Relaxed structures: HfTaSSe3

The amount of Sb in HfTaSSe3 was varied, by putting it in place of one S atom in cells of 36 and 24 atoms. In each cell the atoms and the lattice relaxed.

Sb substituting for S in HfTaSSe3 (Cm), 16.7% Sb, relaxed in PBE+D3(BJ):
36
Lattice="-6.8063 -5.3173 -0.0078 6.8063 -5.3173 0.0078 1.2191 -5.3173 10.9619" pbc="T T T"
Ta -0.073 -3.545 0.031
Sb -2.658 -3.545 0.916
S -2.226 -7.087 1.118
S 4.58 -5.32 1.125
Se 1.014 -8.862 1.609
Se 1.008 -5.321 1.6
Se 1.008 -1.769 1.6
Hf -1.424 -8.862 2.705
Hf -1.368 -5.346 2.746
Hf 5.438 -7.061 2.754
Se -3.819 -5.301 3.844
Se -3.782 -8.862 3.864
Se 2.988 -7.106 3.851
Se -0.418 -10.612 4.45
Se -0.418 -7.112 4.45
Se -0.421 -3.545 4.461
Ta 4.001 -8.862 5.489
Ta -2.81 -7.012 5.482
Ta 3.996 -5.395 5.489
S 1.779 -12.394 6.578
S 1.779 -8.862 6.595
S 1.779 -5.331 6.578
Se 5.018 -10.629 7.124
Se -1.8 -8.862 7.082
Se 5.018 -7.095 7.124
Hf -4.193 -8.862 8.117
Hf 2.572 -10.615 8.216
Hf 2.572 -7.109 8.216
Se 0.191 -14.179 9.314
Se 0.186 -10.663 9.324
Se 0.186 -7.062 9.324
Se 3.557 -12.412 9.905
Se -3.249 -10.629 9.897
Se 3.573 -8.862 9.913
Ta 1.187 -15.911 10.954
Ta 1.187 -12.448 10.954

Sb substituting for S in HfTaSSe3 (Cm), 25% Sb, relaxed in PBE+D3(BJ):
24
Lattice="0 -7.0952 0 2.7853 3.5476 -5.4583 10.8599 -3.5476 5.5108" pbc="T T T"
Se 3.772 -1.774 -3.85
Se 3.777 1.774 -3.847
Hf 8.258 -3.588 -2.668
Hf 8.258 0.041 -2.668
Se 5.832 -3.516 -1.61
Se 5.832 -0.031 -1.61
Se 9.234 -5.321 -0.984
Se 2.336 -3.538 -1.049
Se 9.211 -1.774 -0.972
Se 2.336 -0.009 -1.049
Ta 13.607 -7.089 0.046
Ta 13.607 -3.554 0.046
Ta 6.823 -1.774 0.028
Ta 6.798 -5.321 0.075
Sb 4.192 -5.321 0.894
S 11.384 -7.102 1.143
S 11.384 -3.541 1.143
S 4.635 -1.774 1.159
Se 7.859 -7.083 1.651
Se 7.859 -3.56 1.651
Hf 12.194 -5.321 2.723
Hf 12.217 -1.774 2.732
Se 9.818 -8.869 3.875
Se 9.809 -5.321 3.877
